Trigonal MgHg6Se6Te from first principles

MgHg6Se6Te was derived from MgCd6Se6Te (R3m; itself made from CdSe by substitution) by replacing Cd by Hg.

How was it computed?
The geometry is from r2SCAN (our DFT code, 500 eV cutoff) under symmetry constraints. Single-point runs followed with the hybrid HISS (our DFT code).

Computing times, on virtual CPUs of a shared AMD EPYC server
Method | k-points | One run
r2SCAN (our DFT code) | 7×7×7 | 3 min on 4 CPUs
r2SCAN+rVV10 (VASP) | 7×7×7 | not given
TASK (VASP) | 7×7×7 | not given
HISS (our DFT code) | 4×4×4 | 72 s on 8 CPUs
One run is the wall time to compute the 14-atom cell from scratch, at fixed geometry with those k-points, plus any analysis of its bands, orbitals and charges, which differs between methods.

Spin-orbit coupling is left out of the properties listed below, though the crystal holds Hg and Te. For the thermal conductivity, force constants were fitted to randomly displaced supercells, with k-meshes of their own, for the phonons' Boltzmann equation with three-phonon, four-phonon and isotope scattering. The crystal is perfect, ordered and at its 0 K volume, and conduction and scattering by electrons are left out. With r2SCAN or PBEsol, half of about 90 measured crystals came within a fifth and nine in ten within a factor of 2, not counting the softest and most anharmonic, for which no value is given. Heat that tunnels between modes is added, by Wigner's formula. Where a gap was too narrow for Born charges, long-range dipole forces are left out, which in tests changed a value by up to about 10%. Where vibrations are sensitive to thermal motion, as here, PBEsol has typically come out a sixth too low. A random alloy can conduct several times less than an ordered one, and tens of times less if its masses differ widely. A learned potential lacks long-range dipole forces, and is typically 10 to 25% from DFT. HISS is a doubly range-separated hybrid on PBE, with exact exchange only at middle range.

Where are the atoms?
data_MgHg6Se6Te
_symmetry_space_group_name_H-M 'R3m'
_symmetry_Int_Tables_number 160
_cell_length_a 4.403
_cell_length_b 4.403
_cell_length_c 75.152
_cell_angle_alpha 90
_cell_angle_beta 90
_cell_angle_gamma 120
loop_
_atom_site_label
_atom_site_fract_x
_atom_site_fract_y
_atom_site_fract_z
Mg1 0 0 0.0025
Se1 0 0 0.6059
Se2 0 0 0.8921
Se3 0 0 0.1782
Se4 0 0 0.4643
Se5 0 0 0.7505
Se6 0 0 0.0367
Hg1 0 0 0.2845
Hg2 0 0 0.5704
Hg3 0 0 0.8565
Hg4 0 0 0.1426
Hg5 0 0 0.4287
Hg6 0 0 0.715
Te1 0 0 0.3222

What does the calculation predict?
Property | r2SCAN | HISS
Band gap (eV) | 0.00 | 0.36
Formation energy (eV/atom) | −0.374 | n/a
Volume per atom (Å³) | 30.04 | n/a
Mean lattice thermal conductivity at 300 K (W/(m K)) | 0.65 | n/a

It has no band gap in r2SCAN. PBEsol in our DFT code disagrees on the mean lattice thermal conductivity at 300 K, giving 1.09 W/(m K). The machine-learned potential PET-OMat-S+D3(BJ) disagrees on the formation energy, giving −0.253 eV/atom.

What is known of its stability?
At 0 K, r2SCAN finds no imaginary vibration at the zone centre.